Relaxed structures from a DFT study of Ta on Si's site in Si2ON2 (Cmc21)

They can include metastable forms and reference structures, such as a clean host or a free molecule. Learned potentials proposed many of the starting structures, and made any amorphous part.

A periodic cell (N32O16Si31Ta, charge +1), relaxed in r2SCAN:
80
Lattice="8.8846 -5.5009 0 -8.8846 -5.5009 0 0 -5.5009 -9.712" pbc="T T T"
Si -1.568 -10.189 -9.703
Si 7.1 -10.142 -9.693
O -4.504 -12.492 -9.513
O 4.508 -12.489 -9.549
O -0.258 -15.118 -9.392
O 0.006 -9.864 -9.445
N 1.952 -11.703 -8.963
N 2.534 -8.98 -8.971
N 2.703 -14.35 -8.895
N -1.961 -11.696 -8.95
N 6.952 -11.678 -8.947
N -2.497 -8.94 -8.948
N 6.164 -8.927 -8.949
N 1.885 -6.284 -8.94
Si 1.572 -11.858 -7.288
Si -1.559 -11.847 -7.281
Si -2.815 -9.085 -7.261
Si 2.854 -9.106 -7.28
Si -1.581 -6.309 -7.27
Si -5.916 -9.074 -7.212
Si 5.951 -9.068 -7.248
Si 1.564 -6.355 -7.242
O 0.008 -12.23 -7.066
O -0.008 -6.63 -7.002
O -4.373 -9.448 -6.943
O 4.403 -9.431 -6.932
N -6.919 -10.321 -6.555
N 1.897 -10.331 -6.551
N -2.516 -13.059 -6.522
N 2.54 -13.067 -6.527
N -1.869 -10.319 -6.528
N 6.925 -10.3 -6.534
N -2.491 -7.561 -6.523
N 2.508 -7.581 -6.54
Si 1.574 -10.182 -4.873
Si -5.994 -7.441 -4.86
Si -2.862 -7.418 -4.851
Si 2.901 -7.423 -4.877
Si -1.571 -4.669 -4.862
Si 1.573 -4.689 -4.868
Si -1.543 -10.165 -4.845
Si 6.033 -7.41 -4.844
O 0.023 -9.826 -4.558
O -4.435 -7.102 -4.583
O 4.459 -7.079 -4.59
O 0.008 -4.359 -4.636
N 1.915 -11.724 -4.16
N 2.553 -8.949 -4.155
N -1.918 -11.676 -4.093
N -6.382 -8.956 -4.121
N -2.49 -8.931 -4.103
N 6.414 -8.922 -4.1
N -1.944 -6.175 -4.099
N 1.945 -6.207 -4.115
Si 2.957 -9.069 -2.509
Si -7.317 -6.393 -2.506
Si -2.9 -9.068 -2.442
Si 1.554 -6.368 -2.443
Si -1.577 -6.345 -2.426
Si 7.307 -6.308 -2.418
Si -2.808 -3.58 -2.429
Si 2.851 -3.622 -2.449
O -4.465 -9.411 -2.195
O 4.497 -9.388 -2.18
O -0.009 -6.713 -2.192
O 0.006 -12.066 -2.132
N 2.02 -10.356 -1.847
N -2.017 -10.321 -1.662
N -6.431 -7.616 -1.695
N -2.529 -7.568 -1.668
N 2.48 -7.626 -1.663
N 6.45 -7.585 -1.665
N 1.936 -4.864 -1.683
N -1.915 -4.832 -1.667
Ta 1.506 -10.084 -0.033
Si -2.937 -7.392 -0.002
Si 2.955 -7.351 -0.018
Si 1.568 -4.7 -0.008
Si 2.859 -1.984 -0.031
Si -2.822 -1.93 -0.004

A periodic cell (N32O16Si31Ta, charge -1), relaxed in r2SCAN:
80
Lattice="8.8846 -5.5009 0 -8.8846 -5.5009 0 0 -5.5009 -9.712" pbc="T T T"
Si -2.892 -12.872 -9.704
Si 2.961 -12.872 -9.7
Si 1.608 -10.181 -9.699
Si -1.537 -10.141 -9.684
Si 7.182 -10.085 -9.703
Si -2.79 -7.356 -9.701
O -4.472 -12.519 -9.546
O 4.527 -12.497 -9.456
O -0.189 -14.964 -9.434
O 0.043 -9.848 -9.415
N 2.614 -14.386 -8.99
N -6.943 -11.759 -8.964
N -2.646 -14.384 -8.915
N 1.987 -11.671 -8.935
N -1.957 -11.646 -8.928
N 7 -11.611 -8.917
N 2.566 -8.964 -8.939
N -2.434 -8.876 -8.931
Si -1.552 -11.793 -7.258
Si 1.604 -11.824 -7.267
Si -5.956 -9.066 -7.33
Si -2.812 -9.03 -7.265
Si -1.531 -6.264 -7.253
Si 1.623 -6.327 -7.272
Si 2.89 -9.084 -7.245
Si 6.004 -9.026 -7.224
O 0.023 -12.133 -7.05
O -4.382 -9.365 -7.027
O 0.042 -6.598 -7.012
O 4.451 -9.385 -6.927
N -6.855 -10.32 -6.551
N 2.528 -13.077 -6.54
N -2.472 -13.021 -6.487
N -1.896 -10.275 -6.51
N 1.984 -10.328 -6.489
N 6.957 -10.266 -6.502
N 2.523 -7.574 -6.495
N -2.442 -7.521 -6.507
Si -5.971 -7.427 -4.877
Si 1.626 -4.683 -4.882
Si 1.623 -10.182 -4.795
Si -1.517 -10.132 -4.83
Si -2.824 -7.386 -4.835
Si 2.932 -7.44 -4.81
Si 6.093 -7.358 -4.79
Si -1.539 -4.63 -4.83
O 0.053 -4.396 -4.671
O 0.057 -9.782 -4.628
O -4.407 -7.087 -4.625
O 4.498 -7.072 -4.585
N 1.958 -11.729 -4.109
N -1.872 -11.609 -4.062
N -6.357 -8.934 -4.111
N -2.442 -8.885 -4.081
N 6.446 -8.889 -4.073
N 1.999 -6.176 -4.099
N -1.928 -6.138 -4.072
N 2.561 -8.948 -4.039
O -0.125 -2.155 -2.86
Si -7.647 -6.815 -2.644
Si -2.833 -9.085 -2.417
Si 7.634 -6.362 -2.4
Si -1.537 -6.313 -2.404
Si 1.612 -6.32 -2.429
Si 2.897 -3.603 -2.44
Si -2.75 -3.506 -2.384
Si 2.945 -9.088 -2.318
O -4.422 -9.358 -2.206
O 0.039 -6.671 -2.199
O 4.559 -9.316 -2.127
N 0.391 -11.083 -1.825
N -6.435 -7.615 -1.689
N 2.583 -7.49 -1.663
N 1.957 -4.812 -1.666
N -2.029 -10.351 -1.632
N -2.464 -7.558 -1.649
N 6.532 -7.518 -1.615
N -1.876 -4.803 -1.642
Ta 1.413 -10.218 -0.386
Si 2.868 -1.969 -0.032

A periodic cell (N32O16Si31Ta, charge -1, atomic moments summing to 1.4 μB), relaxed in r2SCAN:
80
Lattice="8.8846 -5.5009 0 -8.8846 -5.5009 0 0 -5.5009 -9.712" pbc="T T T"
Si -1.551 -10.173 -9.704
Si 1.606 -10.246 -9.709
Si 7.078 -10.043 -9.695
Ta 1.301 -15.561 -9.577
O 4.547 -12.416 -9.569
O -4.546 -12.456 -9.549
O -0.432 -14.746 -9.44
O 0.032 -9.905 -9.431
N -1.999 -11.674 -8.957
N 1.97 -11.748 -8.961
N 7.006 -11.613 -8.959
N 2.607 -9.06 -8.974
N -2.454 -8.893 -8.954
N 6.013 -8.918 -8.952
N 1.773 -6.474 -8.983
N -6.08 -8.859 -8.913
Si 1.579 -11.896 -7.293
Si -1.569 -11.831 -7.296
Si -5.91 -9.111 -7.262
Si 2.835 -9.121 -7.268
Si -2.807 -9.049 -7.271
Si -1.551 -6.264 -7.274
Si 1.553 -6.349 -7.325
Si 5.906 -9.046 -7.246
O -0.007 -12.219 -7.09
O -4.342 -9.416 -6.919
O -0.014 -6.596 -6.903
O 4.383 -9.422 -6.849
N 2.504 -13.118 -6.517
N -2.532 -13.034 -6.53
N -6.814 -10.389 -6.523
N 1.906 -10.374 -6.541
N -1.856 -10.293 -6.542
N 6.91 -10.263 -6.54
N 2.454 -7.616 -6.528
N -2.485 -7.52 -6.539
Si 1.595 -10.223 -4.85
Si -1.533 -10.149 -4.858
Si -6.021 -7.481 -4.858
Si 2.876 -7.476 -4.873
Si -2.869 -7.396 -4.867
Si -1.553 -4.651 -4.874
Si 1.61 -4.745 -4.882
Si 6.024 -7.393 -4.847
O 0.034 -4.391 -4.673
O 0.033 -9.84 -4.574
O -4.449 -7.126 -4.608
O 4.445 -7.104 -4.61
N 1.909 -11.765 -4.145
N -1.94 -11.646 -4.098
N -6.379 -9 -4.12
N 2.56 -8.994 -4.122
N -2.467 -8.903 -4.115
N 6.462 -8.89 -4.1
N 1.941 -6.249 -4.101
N -1.964 -6.147 -4.098
Si -2.904 -9.056 -2.457
Si 2.84 -3.654 -2.453
Si 2.941 -9.145 -2.436
Si -7.265 -6.367 -2.447
Si 1.576 -6.414 -2.432
Si -1.574 -6.336 -2.426
Si 7.335 -6.279 -2.422
Si -2.785 -3.55 -2.428
O 0.02 -12.058 -2.181
O -4.461 -9.432 -2.235
O 4.537 -9.345 -2.197
O -0.011 -6.725 -2.207
N 2.129 -10.438 -1.764
N -2.03 -10.303 -1.669
N -6.443 -7.682 -1.702
N 2.524 -7.628 -1.675
N 6.49 -7.561 -1.665
N -2.554 -7.548 -1.675
N 1.941 -4.901 -1.679
N -1.885 -4.811 -1.672
Si -2.994 -7.37 -0.008
Si 2.998 -7.403 -0.02
Si 2.819 -2.015 -0.034
Si -2.789 -1.872 -0.009

A periodic cell (N32O16Si31Ta, charge -3), relaxed in r2SCAN:
80
Lattice="8.8846 -5.5009 0 -8.8846 -5.5009 0 0 -5.5009 -9.712" pbc="T T T"
Si -2.934 -12.88 -9.668
Si -1.537 -10.144 -9.672
O 4.498 -12.518 -9.563
Si 7.215 -10.112 -9.607
O -4.487 -12.471 -9.444
O 0.047 -9.865 -9.414
O -0.189 -15.187 -9.179
N 2.632 -14.42 -9.008
N 1.988 -11.694 -8.967
N 2.585 -8.966 -8.979
N 1.818 -6.291 -9.012
N -2.664 -14.382 -8.886
N -1.952 -11.656 -8.925
N 6.908 -11.649 -8.856
N -2.458 -8.89 -8.925
Si -5.994 -9.085 -7.361
Si -1.542 -11.791 -7.257
Si 1.629 -11.828 -7.294
Si 2.887 -9.059 -7.29
Si -2.85 -9.05 -7.256
Si 1.555 -6.322 -7.342
Si 6.004 -9.015 -7.204
Si -1.571 -6.288 -7.223
O 0.038 -12.097 -7.06
O -4.415 -9.388 -7.009
O 4.446 -9.327 -6.904
O -0.006 -6.616 -6.94
N -6.899 -10.333 -6.575
N 2.51 -13.092 -6.538
N -2.428 -13.025 -6.463
N -1.928 -10.289 -6.497
N 2.03 -10.339 -6.532
N 6.906 -10.287 -6.469
N -2.475 -7.554 -6.472
N 2.501 -7.553 -6.538
Si -6.026 -7.451 -4.854
Si 2.949 -7.439 -4.863
Si 1.607 -4.719 -4.907
Si 1.664 -10.185 -4.835
Si -1.466 -10.124 -4.828
O 0.102 -9.727 -4.797
Si -2.851 -7.43 -4.801
Si 6.136 -7.33 -4.769
Si -1.562 -4.649 -4.815
O 0.031 -4.446 -4.65
O -4.435 -7.18 -4.598
O 4.525 -7.05 -4.619
N 1.983 -11.699 -4.1
N -6.391 -8.98 -4.146
N 2.63 -8.954 -4.105
N 6.511 -8.857 -4.054
N 1.987 -6.213 -4.118
N -1.792 -11.607 -4.041
N -2.382 -8.899 -4.032
N -1.998 -6.138 -4.049
Si 2.886 -3.667 -2.479
O 0.102 -1.92 -2.498
Si 2.989 -9.167 -2.382
Si -2.856 -9.138 -2.376
Si -7.387 -6.467 -2.386
Si 1.576 -6.372 -2.449
Si -1.593 -6.334 -2.387
Si 7.75 -6.243 -2.356
Si -2.69 -3.46 -2.369
O -4.43 -9.528 -2.349
O 4.614 -9.229 -2.174
O -0.012 -6.698 -2.235
N 0.241 -10.584 -2.1
N -6.266 -7.702 -1.724
N 2.513 -7.568 -1.692
N 1.928 -4.866 -1.69
N -2.545 -7.566 -1.631
N 6.609 -7.497 -1.611
N -1.88 -4.809 -1.631
N -2.12 -10.373 -1.511
Ta 1.433 -10.19 -0.619
Si 2.843 -1.9 -0.07
Si 2.93 -7.432 -0.023
Si 1.625 -4.685 -0.006
Si -2.806 -1.86 -0.011

A periodic cell (N32O16Si31Ta, charge -2, atomic moments summing to 0.6 μB), relaxed in r2SCAN:
80
Lattice="8.8846 -5.5009 0 -8.8846 -5.5009 0 0 -5.5009 -9.712" pbc="T T T"
Si -2.903 -12.88 -9.703
Si 1.621 -10.172 -9.699
Si -1.533 -10.146 -9.681
Si 7.185 -10.098 -9.693
Si -2.788 -7.36 -9.708
O -4.47 -12.495 -9.562
O 4.529 -12.492 -9.49
O -0.212 -15.04 -9.382
O 0.047 -9.852 -9.409
N 2.643 -14.383 -8.981
N 2.575 -8.946 -8.954
N -2.674 -14.392 -8.917
N -6.948 -11.751 -8.939
N -1.951 -11.655 -8.931
N 1.998 -11.67 -8.943
N 6.973 -11.626 -8.901
N -2.444 -8.886 -8.93
Si -1.545 -11.796 -7.261
Si 1.617 -11.819 -7.274
Si -5.957 -9.066 -7.328
Si 2.884 -9.066 -7.26
Si -2.817 -9.037 -7.261
Si 1.607 -6.319 -7.28
Si 5.998 -9.022 -7.228
Si -1.541 -6.266 -7.249
O 0.033 -12.127 -7.054
O -4.384 -9.374 -7.004
O 0.027 -6.592 -6.973
O 4.444 -9.364 -6.915
N 2.532 -13.073 -6.537
N -2.461 -13.023 -6.485
N -6.862 -10.315 -6.547
N -1.895 -10.279 -6.509
N 1.989 -10.322 -6.5
N 6.938 -10.268 -6.496
N 2.509 -7.567 -6.493
N -2.45 -7.529 -6.499
Si -5.984 -7.429 -4.869
Si 1.626 -4.693 -4.882
Si 1.636 -10.178 -4.8
Si -1.509 -10.133 -4.826
Si -2.831 -7.396 -4.828
Si 2.934 -7.448 -4.817
Si 6.104 -7.351 -4.788
Si -1.542 -4.633 -4.831
O 0.066 -9.77 -4.655
O 0.05 -4.419 -4.668
O -4.413 -7.102 -4.615
O 4.505 -7.073 -4.597
N 1.961 -11.721 -4.114
N -1.866 -11.605 -4.053
N -6.363 -8.944 -4.12
N -2.437 -8.89 -4.072
N 6.465 -8.881 -4.072
N 2.004 -6.186 -4.097
N -1.94 -6.138 -4.069
N 2.583 -8.953 -4.045
O -0.093 -2.142 -2.869
Si -7.637 -6.752 -2.608
Si -2.853 -9.092 -2.406
Si -1.539 -6.322 -2.403
Si 1.618 -6.342 -2.427
Si 7.673 -6.338 -2.384
Si 2.866 -3.605 -2.442
Si -2.722 -3.493 -2.381
Si 2.955 -9.157 -2.313
O -4.447 -9.349 -2.23
O 0.037 -6.687 -2.214
O 4.588 -9.277 -2.144
N 0.337 -11.034 -1.867
N -6.455 -7.638 -1.689
N -2.474 -7.557 -1.65
N 2.587 -7.513 -1.673
N 1.947 -4.83 -1.668
N -2.09 -10.357 -1.61
N 6.575 -7.52 -1.609
N -1.863 -4.807 -1.643
Ta 1.469 -10.184 -0.422
Si 2.965 -7.383 -0.001
Si 2.852 -1.91 -0.044

A periodic cell (N32O16Si31Ta, atomic moments summing to 0.8 μB), relaxed in r2SCAN:
80
Lattice="8.8846 -5.5009 0 -8.8846 -5.5009 0 0 -5.5009 -9.712" pbc="T T T"
Si -1.564 -10.19 -9.708
Si 1.587 -10.209 -9.709
Ta 1.422 -15.518 -9.646
O -0.347 -14.867 -9.555
O -4.491 -12.484 -9.544
O 4.542 -12.425 -9.543
O 0.013 -9.878 -9.448
N -1.958 -11.702 -8.957
N 1.969 -11.711 -8.952
N 7.014 -11.656 -8.968
N 2.561 -8.999 -8.965
N -2.488 -8.928 -8.95
N 6.101 -8.944 -8.958
N -6.084 -8.835 -8.866
N 1.909 -6.326 -8.935
Si -1.552 -11.854 -7.291
Si 1.584 -11.867 -7.281
Si -2.802 -9.077 -7.262
Si 2.849 -9.109 -7.269
Si 5.933 -9.072 -7.257
Si 1.579 -6.363 -7.272
Si -1.554 -6.295 -7.281
Si -5.887 -9.067 -7.2
O 0.013 -12.239 -7.07
O 0.004 -6.616 -6.964
O -4.344 -9.438 -6.883
O 4.396 -9.434 -6.895
N -6.898 -10.325 -6.559
N -2.518 -13.063 -6.534
N 2.542 -13.068 -6.505
N -1.852 -10.32 -6.542
N 1.897 -10.341 -6.538
N 6.924 -10.293 -6.543
N 2.495 -7.597 -6.52
N -2.479 -7.546 -6.537
Si -1.541 -10.175 -4.855
Si 1.578 -10.195 -4.853
Si -2.861 -7.418 -4.862
Si 2.886 -7.443 -4.86
Si 6.02 -7.42 -4.856
Si -1.572 -4.67 -4.868
Si 1.578 -4.699 -4.877
Si -6.002 -7.442 -4.841
O 0.008 -4.363 -4.652
O 0.019 -9.842 -4.56
O -4.432 -7.112 -4.582
O 4.451 -7.088 -4.603
N -1.935 -11.683 -4.112
N 1.916 -11.731 -4.138
N -6.389 -8.963 -4.116
N 2.538 -8.958 -4.128
N -2.486 -8.934 -4.122
N 6.401 -8.931 -4.103
N -1.943 -6.177 -4.103
N 1.948 -6.207 -4.107
Si -2.901 -9.078 -2.462
Si 2.899 -9.105 -2.455
Si -7.329 -6.381 -2.468
Si -1.569 -6.351 -2.429
Si 1.575 -6.372 -2.43
Si 7.297 -6.33 -2.434
Si -2.844 -3.594 -2.429
Si 2.843 -3.617 -2.444
O -0.019 -12.14 -2.176
O -4.467 -9.405 -2.218
O 4.469 -9.415 -2.179
O 0.001 -6.699 -2.198
N 1.951 -10.367 -1.817
N -2.047 -10.348 -1.687
N -6.432 -7.624 -1.688
N -2.514 -7.583 -1.678
N 2.511 -7.608 -1.655
N 6.429 -7.598 -1.675
N 1.943 -4.864 -1.674
N -1.926 -4.838 -1.67
Si -2.938 -7.401 -0.013
Si 2.992 -7.363 -0.002
Si 7.104 -4.602 -0.013
Si 2.861 -1.976 -0.024
Si -2.803 -1.906 -0.009

A periodic cell (N32O16Si31Ta, charge -5), relaxed in r2SCAN:
80
Lattice="8.8846 -5.5009 0 -8.8846 -5.5009 0 0 -5.5009 -9.712" pbc="T T T"
Si 2.99 -12.977 -9.707
Si 1.6 -10.256 -9.672
Si 2.807 -7.448 -9.707
O -4.487 -12.563 -9.561
O 4.522 -12.406 -9.595
O 0.002 -9.908 -9.487
Ta 0.904 -15.362 -9.197
N 7.085 -11.671 -9.11
N -2.616 -14.433 -9.037
N 1.968 -11.763 -8.988
N -1.975 -11.68 -8.97
N 2.545 -9.016 -8.968
N -2.518 -8.923 -8.986
N 1.87 -6.312 -8.959
N -5.99 -8.956 -8.948
O 0.55 -13.738 -8.216
Si -0.813 -5.607 -7.758
Si 1.322 -12.353 -7.468
Si 5.987 -9.073 -7.353
Si -1.647 -11.777 -7.272
Si -5.902 -9.19 -7.282
Si 2.828 -9.2 -7.259
Si -2.885 -8.981 -7.266
Si 1.545 -6.321 -7.311
O -4.369 -9.591 -6.97
O 4.444 -9.458 -7.024
O -0.116 -11.952 -6.79
O -0.002 -6.753 -6.831
N -2.616 -13.025 -6.589
N 1.951 -10.47 -6.564
N -1.954 -10.256 -6.558
N 7.041 -10.201 -6.618
N -2.706 -7.515 -6.569
N -6.408 -7.714 -6.485
N 2.476 -7.66 -6.531
N -6.698 -10.473 -6.405
Si -2.942 -7.416 -4.962
Si 1.549 -10.273 -4.931
Si -1.597 -10.152 -4.895
Si 2.825 -7.531 -4.87
Si 5.977 -7.449 -4.901
Si -1.554 -4.713 -4.947
Si -6.068 -7.469 -4.84
Si 1.632 -4.769 -4.838
O 0.033 -4.45 -4.654
O -0.022 -9.883 -4.615
O 4.407 -7.195 -4.585
O -4.506 -7.125 -4.5
N -2.009 -11.686 -4.165
N 6.422 -8.953 -4.151
N 1.866 -11.76 -4.096
N -6.431 -8.984 -4.061
N 2.457 -9.024 -4.104
N -2.522 -8.912 -4.133
N 1.949 -6.273 -4.058
N -2 -6.178 -4.139
Si -2.923 -9.064 -2.485
Si -1.597 -6.332 -2.48
Si 7.237 -6.327 -2.479
Si -2.897 -3.597 -2.474
Si 2.788 -9.196 -2.396
Si 1.586 -6.406 -2.394
Si -7.376 -6.3 -2.391
Si 2.797 -3.593 -2.403
O -0.083 -12.186 -2.253
O 4.422 -9.465 -2.271
O -4.498 -9.344 -2.196
O -0.022 -6.662 -2.216
N -2.085 -10.343 -1.777
N 1.846 -10.349 -1.66
N -6.5 -7.618 -1.66
N -2.525 -7.557 -1.712
N 2.526 -7.63 -1.672
N 6.362 -7.604 -1.721
N 1.94 -4.883 -1.654
N -1.953 -4.826 -1.696
Si -1.457 -10.067 -0.131
Si -2.917 -7.419 -0.035
Si -1.595 -4.664 -0.008
Si -2.808 -1.874 -0.003

A periodic cell (N32O16Si31Ta, charge -5, atomic moments summing to 1.2 μB), relaxed in r2SCAN:
80
Lattice="8.8846 -5.5009 0 -8.8846 -5.5009 0 0 -5.5009 -9.712" pbc="T T T"
Si 2.973 -12.951 -9.708
Si 1.589 -10.235 -9.664
Si 2.817 -7.428 -9.682
O -4.469 -12.571 -9.579
O 4.498 -12.378 -9.628
O -0.01 -9.879 -9.494
Ta 0.907 -15.333 -9.281
N 7.008 -11.665 -9.079
N -2.608 -14.455 -9.045
N -1.961 -11.687 -8.971
N 1.944 -11.747 -8.986
N 2.549 -9.005 -8.951
N -5.973 -8.933 -8.955
N -2.549 -8.928 -8.987
N 1.929 -6.287 -8.887
O 0.529 -13.73 -8.171
Si -0.824 -5.645 -7.797
Si 1.298 -12.385 -7.477
Si 6.011 -9.093 -7.368
Si -1.636 -11.787 -7.272
Si -5.899 -9.159 -7.294
Si 2.864 -9.224 -7.251
Si -2.901 -8.996 -7.262
Si 1.628 -6.415 -7.262
O 4.471 -9.482 -7.017
O -4.389 -9.609 -6.942
O 0.045 -6.742 -6.876
O -0.106 -11.914 -6.766
N -2.603 -13.044 -6.593
N -1.969 -10.268 -6.56
N 7.062 -10.223 -6.624
N -2.704 -7.532 -6.565
N 1.967 -10.454 -6.545
N -6.813 -10.421 -6.481
N -6.395 -7.693 -6.483
N 2.537 -7.678 -6.494
Si -2.941 -7.427 -4.959
Si -1.561 -4.725 -4.951
Si 1.549 -10.267 -4.924
Si -1.598 -10.161 -4.899
Si 5.99 -7.463 -4.907
Si 1.611 -4.742 -4.859
Si -6.063 -7.451 -4.838
Si 2.85 -7.534 -4.83
O -0.025 -9.878 -4.617
O 4.425 -7.195 -4.562
O 0.02 -4.447 -4.629
O -4.501 -7.124 -4.491
N -2.004 -11.698 -4.176
N 6.41 -8.97 -4.152
N 1.877 -11.746 -4.082
N -6.435 -8.973 -4.067
N 2.448 -9.015 -4.084
N -2.526 -8.924 -4.135
N -1.997 -6.19 -4.143
N 1.969 -6.245 -4.076
Si -2.918 -9.072 -2.485
Si -1.598 -6.335 -2.482
Si 7.234 -6.348 -2.49
Si -2.911 -3.606 -2.472
Si 2.774 -9.185 -2.382
Si 1.588 -6.378 -2.405
Si -7.398 -6.299 -2.382
Si 2.796 -3.572 -2.4
O -0.091 -12.234 -2.293
O 4.405 -9.469 -2.259
O -4.499 -9.33 -2.2
O -0.016 -6.644 -2.237
N -2.076 -10.357 -1.796
N 1.801 -10.33 -1.665
N -2.503 -7.571 -1.712
N 2.505 -7.615 -1.673
N 6.349 -7.611 -1.722
N 1.939 -4.862 -1.65
N -1.967 -4.834 -1.694
N -6.503 -7.599 -1.638
Si -1.414 -10.107 -0.166
Si -2.898 -7.439 -0.032
Si -1.608 -4.662 -0.006
Si -2.839 -1.87 -0.002

A periodic cell (N32O16Si31Ta, charge -4, atomic moments summing to 0.6 μB), relaxed in r2SCAN:
80
Lattice="8.8846 -5.5009 0 -8.8846 -5.5009 0 0 -5.5009 -9.712" pbc="T T T"
Si 2.995 -12.951 -9.709
Si 1.585 -10.243 -9.676
Si 2.793 -7.432 -9.689
O 4.522 -12.378 -9.594
O -4.495 -12.58 -9.545
O -0.01 -9.902 -9.489
Ta 0.953 -15.337 -9.247
N 7.077 -11.662 -9.115
N -2.593 -14.445 -9.039
N -1.984 -11.683 -8.97
N 1.968 -11.747 -8.987
N 2.521 -8.999 -8.953
N -5.967 -8.946 -8.958
N -2.528 -8.92 -8.987
N 1.871 -6.279 -8.907
O 0.572 -13.76 -8.259
Si -0.849 -5.648 -7.751
Si 1.323 -12.334 -7.467
Si 5.991 -9.081 -7.356
Si -1.653 -11.786 -7.274
Si -5.881 -9.161 -7.288
Si 2.843 -9.243 -7.26
Si -2.876 -8.981 -7.264
Si 1.631 -6.421 -7.252
O 4.453 -9.499 -7.043
O -4.368 -9.579 -6.936
O 0.048 -6.728 -6.861
O -0.124 -11.98 -6.795
N -2.63 -13.035 -6.59
N 1.942 -10.492 -6.561
N -1.953 -10.263 -6.564
N 7.045 -10.212 -6.618
N -2.66 -7.509 -6.58
N -6.789 -10.434 -6.484
N -6.409 -7.703 -6.49
N 2.527 -7.697 -6.501
Si -2.929 -7.417 -4.972
Si 1.545 -10.279 -4.924
Si -1.598 -10.157 -4.899
Si 5.98 -7.454 -4.899
Si -1.561 -4.714 -4.939
Si 1.615 -4.748 -4.86
Si -6.059 -7.459 -4.843
Si 2.842 -7.544 -4.83
O -0.023 -9.887 -4.616
O 4.414 -7.196 -4.558
O 0.025 -4.44 -4.649
O -4.496 -7.121 -4.521
N -2.006 -11.69 -4.17
N 6.407 -8.96 -4.151
N 1.874 -11.756 -4.081
N -6.426 -8.98 -4.072
N 2.447 -9.031 -4.085
N -2.523 -8.915 -4.14
N 1.957 -6.256 -4.08
N -1.995 -6.183 -4.141
Si -2.926 -9.06 -2.494
Si -1.597 -6.332 -2.479
Si 7.23 -6.335 -2.487
Si -2.911 -3.604 -2.471
Si 2.778 -9.191 -2.38
Si 1.584 -6.388 -2.406
Si -7.391 -6.298 -2.384
Si 2.796 -3.58 -2.404
O 4.406 -9.474 -2.252
O -0.092 -12.188 -2.244
O -4.5 -9.334 -2.196
O -0.019 -6.662 -2.225
N -2.073 -10.338 -1.781
N -2.519 -7.563 -1.708
N 2.517 -7.619 -1.67
N 6.349 -7.603 -1.721
N 1.936 -4.869 -1.657
N -1.961 -4.828 -1.695
N 1.801 -10.331 -1.637
N -6.508 -7.603 -1.644
Si -1.463 -10.078 -0.152
Si -2.921 -7.423 -0.032
Si -1.605 -4.667 -0.008
Si -2.82 -1.876 -0.006

A periodic cell (N32O16Si31Ta, charge -2, atomic moments summing to 0.6 μB), relaxed in r2SCAN:
80
Lattice="8.8846 -5.5009 0 -8.8846 -5.5009 0 0 -5.5009 -9.712" pbc="T T T"
Si -2.853 -13.015 -9.703
Si 2.925 -12.902 -9.699
Si -1.593 -10.228 -9.699
Si 1.578 -10.179 -9.708
Si 7.525 -10.195 -9.653
Si -2.84 -7.442 -9.699
Si 2.849 -7.388 -9.7
O -4.43 -12.658 -9.467
O 4.486 -12.531 -9.549
O -0.012 -9.889 -9.481
N -6.97 -11.707 -8.976
N 1.979 -11.672 -8.951
N 2.501 -8.947 -8.969
N 2.638 -14.343 -8.863
N -1.954 -11.735 -8.945
N 6.926 -11.747 -8.912
N -2.524 -8.986 -8.945
N 6.357 -9.022 -8.947
Si -1.546 -11.891 -7.289
Si 1.608 -11.853 -7.284
Si -2.838 -9.124 -7.258
Si 2.861 -9.072 -7.297
Si 6.008 -9.139 -7.294
Si -1.548 -6.365 -7.278
Si 1.573 -6.305 -7.349
Si -5.956 -9.091 -7.244
O 0.033 -12.198 -7.05
O 4.427 -9.412 -7.007
O 0.019 -6.661 -6.959
O -4.394 -9.444 -6.924
N -2.461 -13.131 -6.524
N 2.537 -13.076 -6.505
N -1.904 -10.376 -6.525
N 6.909 -10.375 -6.501
N -6.894 -10.334 -6.508
N 1.943 -10.329 -6.542
N -2.451 -7.626 -6.5
N 2.5 -7.563 -6.549
Si 1.599 -10.201 -4.862
Si 6.041 -7.469 -4.859
Si 2.891 -7.432 -4.895
Si 1.592 -4.706 -4.856
Si -1.548 -10.225 -4.846
Si -5.996 -7.459 -4.847
Si -2.847 -7.482 -4.838
Si -1.571 -4.724 -4.849
O 0.023 -9.883 -4.608
O -4.42 -7.16 -4.59
O 4.47 -7.122 -4.637
O 0.008 -4.404 -4.618
N 2.535 -8.941 -4.152
N -1.932 -11.731 -4.1
N 1.952 -11.73 -4.148
N -6.386 -8.961 -4.088
N -2.47 -8.989 -4.086
N 6.401 -8.975 -4.088
N -1.956 -6.222 -4.086
N 1.991 -6.203 -4.093
Si 2.865 -9.109 -2.472
Si -7.31 -6.379 -2.464
Si -2.837 -9.154 -2.4
Si -1.585 -6.38 -2.416
Si 1.59 -6.35 -2.428
Si 7.33 -6.376 -2.415
Si -2.865 -3.619 -2.416
Si 2.892 -3.599 -2.416
O -8.874 -6.794 -2.281
O 0.006 -6.598 -2.267
O -4.427 -9.464 -2.201
O 4.44 -9.426 -2.204
N 1.887 -10.344 -1.874
N -1.935 -10.396 -1.657
N -6.357 -7.588 -1.685
N -2.528 -7.61 -1.686
N 2.501 -7.604 -1.667
N 6.42 -7.631 -1.66
N -1.973 -4.875 -1.656
N 1.961 -4.842 -1.666
O -0.193 -8.486 -0.409
Ta 1.077 -9.749 -0.107
